Relaxed structures: AuGa8Sb

One point defect at a time was put into AuGa8Sb: Sb-on-Ga antisite (7-fold site); Ga vacancy (3-fold site). The perfect cell has 30 atoms. Its lattice was held, and the atoms relaxed.

AuGa8Sb (C2), relaxed in PBE:
{"group": "C2", "cell": {"a": 6.196, "b": 10.863, "c": 6.113, "beta": 90.0}, "sites": [["Au", "2a", 0, 0.9993, 0], ["Ga", "4c", 0.1157, 0.1555, 0.6824], ["Ga", "4c", 0.1194, 0.8452, 0.3188], ["Ga", "4c", 0.1666, 0.3634, 0.1391], ["Ga", "4c", 0.1667, 0.636, 0.8615], ["Sb", "2b", 0, 0.5004, 0.5]]}

A neutral Sb-on-Ga antisite (7-fold site) in AuGa8Sb (C2), 30-atom cell, relaxed in PBE:
30
Lattice="-2.9152 5.467 6.1127 -3.3353 -5.2892 6.1127 6.2504 -0.1778 6.1127" pbc="T T T"
Ga -1.834 -0.091 4.121
Ga 1.922 0.244 4.194
Ga 0.38 2.493 5.219
Sb -0.423 -2.672 5.396
Au -0.005 0.015 6.082
Ga -0.636 4.31 6.814
Ga 3.993 1.01 6.877
Ga 2.323 -1.022 6.968
Ga -2.258 1.148 6.998
Ga -2.126 -3.909 8.016
Ga 1.09 1.406 8.046
Ga 5.183 -1.626 8.069
Ga -1.248 -1.39 8.097
Sb -4.764 -2.572 9.149
Sb 1.524 -2.612 9.144
Sb -1.35 2.804 9.112
Ga -4.527 0.218 10.156
Ga 1.526 4.957 10.239
Ga -1.887 -0.043 10.308
Ga 1.83 0.244 10.296
Ga -0.321 -2.462 11.298
Ga 3.011 2.715 11.374
Ga 3.004 -2.955 11.51
Ga 0.317 2.552 11.453
Au -0.034 0.024 12.197
Au 3.326 5.255 12.192
Ga 2.243 -1.032 13.09
Ga -2.207 0.941 13.422
Ga -1.015 -1.587 14.131
Ga 1.09 1.481 14.16

A neutral Ga vacancy (3-fold site) in AuGa8Sb (C2), 30-atom cell, relaxed in PBE:
29
Lattice="-2.9152 5.467 6.1127 -3.3353 -5.2892 6.1127 6.2504 -0.1778 6.1127" pbc="T T T"
Ga -1.784 0.049 4.186
Ga 1.999 0.633 4.292
Ga -0.399 -2.462 5.188
Ga 0.185 2.717 5.739
Au 0.111 0.003 6.094
Au 6.157 -0.191 6.213
Ga 3.929 1.419 6.402
Ga 2.46 -1.244 6.806
Ga -2.263 0.953 7.066
Ga -0.793 4.622 7.568
Ga -1.157 -1.418 7.987
Ga 1.61 1.222 8.005
Ga -2.491 -3.701 8.158
Ga 5.022 -1.641 8.189
Sb 1.468 -2.877 9.09
Sb -1.554 2.55 9.2
Sb 4.699 2.574 9.263
Ga 1.798 -0.165 10.247
Ga 1.497 4.894 10.317
Ga -0.825 -1.853 10.63
Ga -4.107 0.022 10.588
Ga 0.446 2.333 11.114
Ga 3.282 -3.078 11.218
Ga 3.045 2.702 11.635
Au 0.044 -0.006 12.281
Ga -2.291 1.065 12.833
Ga 2.294 -1.302 12.983
Ga -1.167 -1.479 14.113
Ga 1.26 1.252 14.335
